Tetragonal CsAgTe from first principles

CsAgTe was derived from NaAgTe (P4/nmm) by replacing Na by Cs.

Method
Structure relaxed by HSE06 in the program VASP. Also run on that structure: r2SCAN+D3(BJ) (GPAW). Relaxed separately: r2SCAN (VASP) and the machine-learned potential PET-OMAD-S.

Computing times, on virtual CPUs of a shared Intel Xeon server
Method | k-points | One run
HSE06 (VASP) | 3×3×2 | not given
r2SCAN (VASP) | 6×6×3 | not given
r2SCAN+D3(BJ) (GPAW) | 6×6×3 | 3.6 min on 2 CPUs
TPSSh (VASP) | 3×3×2 | not given
PET-OMAD-S | n/a | under 1 s on 1 CPU
One run is the wall time to compute the 6-atom cell from scratch, at fixed geometry with those k-points, plus any analysis of its bands, orbitals and charges, which differs between methods. Semilocal runs correct the energies, forces and stresses of HSE06 (VASP) and TPSSh (VASP) for a coarse k-mesh, and a single run's time leaves them out.

Spin-orbit coupling is left out of the properties listed below, though the crystal holds Te. The HSE06 k-mesh is coarse, which can put its gap about 0.05 eV off.

Properties
Property | HSE06 | r2SCAN | PET-OMAD-S | r2SCAN+D3(BJ)
Band gap (eV) | 1.72 | 1.32 | n/a | 1.36
Formation energy (eV/atom) | −0.738 | −0.739 | −0.600 | n/a
Volume per atom (Å³) | 36.29 | 36.03 | 33.72 | n/a
Bulk modulus (GPa) | n/a | n/a | 19 | n/a
Harmonic-mean electron mass (m_e) | n/a | 0.335 | n/a | n/a
Highest TO phonon at Γ (cm⁻¹) | 101 | 103 | 114 | n/a

In HSE06 the gap is indirect; the valence edge is mainly Te p and Ag d; the conduction edge is mainly Te s and Ag s. BEEF-vdW in the program VASP disagrees on the harmonic-mean electron mass, giving 0.172 m_e. LDA in the program Quantum ESPRESSO disagrees on the band gap, giving 0.69 eV.

Stability
At 0 K, HSE06 finds no imaginary vibration at the zone centre, though PBEsol in the program VASP finds a vibration that is very soft or unstable.

Structure
The crystal is tetragonal (P4/nmm). Its primitive cell in POSCAR format:
CsAgTe
1.0
5.0455 0 0
0 5.0455 0
0 0 8.5523
Cs Ag Te
2 2 2
Direct
0.5 0 0.3326
0 0.5 0.6674
0 0 0
0.5 0.5 0
0.5 0 0.8183
0 0.5 0.1817